Relaxed structures: MgPd

In MgPd, every Mg atom was replaced by Be or Ca. Each began in the structure of MgPd, and the atoms and the lattice relaxed within its symmetry.

MgPd (Pm-3m), relaxed in WC (SIESTA):
{"group": "Pm-3m", "cell": {"a": 3.155}, "sites": [["Mg", "1a", 0, 0, 0], ["Pd", "1b", 0.5, 0.5, 0.5]]}

BePd (Pm-3m), relaxed in LDA (VASP):
{"group": "Pm-3m", "cell": {"a": 2.778}, "sites": [["Be", "1a", 0, 0, 0], ["Pd", "1b", 0.5, 0.5, 0.5]]}

CaPd (Pm-3m), relaxed in WC (SIESTA):
{"group": "Pm-3m", "cell": {"a": 3.472}, "sites": [["Ca", "1a", 0, 0, 0], ["Pd", "1b", 0.5, 0.5, 0.5]]}
